Crystal record: CsAlH2 (Cmcm)

The starting structure is a calculated one from the Open Quantum Materials Database.

VASP relaxed the cell in HSE06, with PBE PAW potentials (H, Al, Cs_sv), a 520 eV cutoff, Gaussian smearing of 0.1 eV, 25% exact exchange screened at 0.2 1/Å, and energies, forces and stresses corrected to twice the k-points along each axis by r2SCAN's change. That geometry also served for G0W0@HSE06 (VASP). A copy was also relaxed with r2SCAN (VASP).

Computing times, on virtual CPUs of a shared Intel Xeon server
Method | k-points | One run
HSE06 (VASP) | 4×4×5 | not given
r2SCAN (VASP) | 5×5×6 | not given
LAK (VASP) | 5×5×6 | not given
TASK (GPAW) | 5×5×6 | 2.3 min on 2 CPUs
RS-DDH (VASP) | 3×3×3 | not given
G0W0@HSE06 (VASP) | 3×3×3 | not given
evGW0@r2SCAN (VASP) | 2×2×3 | not given
One run is the wall time to compute the 8-atom cell from scratch, at fixed geometry with those k-points, plus any analysis of its bands, orbitals and charges, which differs between methods. One run of RS-DDH (VASP) leaves out the run for its permittivity. Semilocal runs correct the energies, forces and stresses of HSE06 (VASP) for a coarse k-mesh, and a single run's time leaves them out.

The G0W0@HSE06 gap is rough, as its basis and k-mesh aren't fully converged.

Band gap (eV): HSE06 gives 1.41, G0W0@HSE06 gives 2.17, r2SCAN gives 1.03
Formation energy (eV/atom): HSE06 gives −0.228, r2SCAN gives −0.265
Volume per atom (Å³): HSE06 gives 24.00, r2SCAN gives 23.88
Harmonic-mean electron mass (m_e): r2SCAN gives 0.291
Harmonic-mean hole mass (m_e): r2SCAN gives 0.30

In HSE06 the gap is direct; the valence edge is mainly Al p; the conduction edge is mainly Cs d and Al p. The self-consistent evGW0@r2SCAN in the program VASP gives a band gap of 2.06 eV.

At 0 K, PBEsol in the program Quantum ESPRESSO finds no imaginary vibration at the zone centre.

{"space_group": "Cmcm (No. 63)", "abc_angstrom": [6.072, 13.034, 4.852], "angles": [90, 90, 90], "sites": [["H", "8g", 0.2907, 0.1309, 0.25], ["Al", "4c", 0, 0.5472, 0.25], ["Cs", "4c", 0, 0.1493, 0.75]]}

Cs has 6 H at 3.01 to 3.13 Å.